MnTaP2 (P-3m1)

This crystal was built from MnVP2 (P-3m1; itself made from CrAs by substitution) by replacing V by Ta.

Structure relaxed by PBE in the program GPAW. Also run on that structure: r2SCAN (VASP) and all-electron LDA (FLEUR). Relaxed separately: the machine-learned potential MACE-MPA-0.

Computing times, on virtual CPUs of a shared server
Method | k-points | One run
PBE (GPAW) | 12×12×6 | 88 s on 4 CPUs
LDA (FLEUR) | 12×12×6 | not given
r2SCAN (VASP) | 12×12×6 | not given
MACE-MPA-0 | n/a | under 1 s on 1 CPU
One run is the wall time to compute the 4-atom cell from scratch, at fixed geometry with those k-points, plus any analysis of its bands, orbitals and charges, which differs between methods.

The density of states is a broadened average over interpolated bands, and can be 20% or more from the value at the Fermi level itself. The formation energy's elemental references include antiferromagnetic fcc Mn and orthorhombic P. The Fermi velocity is from interpolated bands, which at times puts it 10 to 20% too low. The spins were started parallel, and another order may lie lower.

Trigonal, P-3m1 (No. 164), with a = 3.315 Å, c = 6.084 Å
P 2d (1/3, 2/3, 0.275)
Ta 1a (0, 0, 0)
Mn 1b (0, 0, 1/2)

Property | Method and value
Formation energy (eV/atom) | PBE gives −0.687, MACE-MPA-0 gives −0.685
Spin moment per atom (μB) | PBE gives 0.50, r2SCAN gives 0.63, LDA gives 0.44
Volume per atom (Å³) | PBE gives 14.47, MACE-MPA-0 gives 14.02
Bulk modulus (GPa) | MACE-MPA-0 gives 157
Density of states at E_F (states/eV per atom) | PBE gives 0.52, r2SCAN gives 0.50, LDA gives 0.59
Mean Fermi velocity (10⁵ m/s) | PBE gives 3.3, r2SCAN gives 4.2, LDA gives 3.1

It has no band gap in PBE, and the states at the Fermi level are mainly Mn d and Ta d.

At 0 K, MACE-MPA-0 finds it unstable, with imaginary vibration in a supercell of 16 atoms (down to 69i cm⁻¹).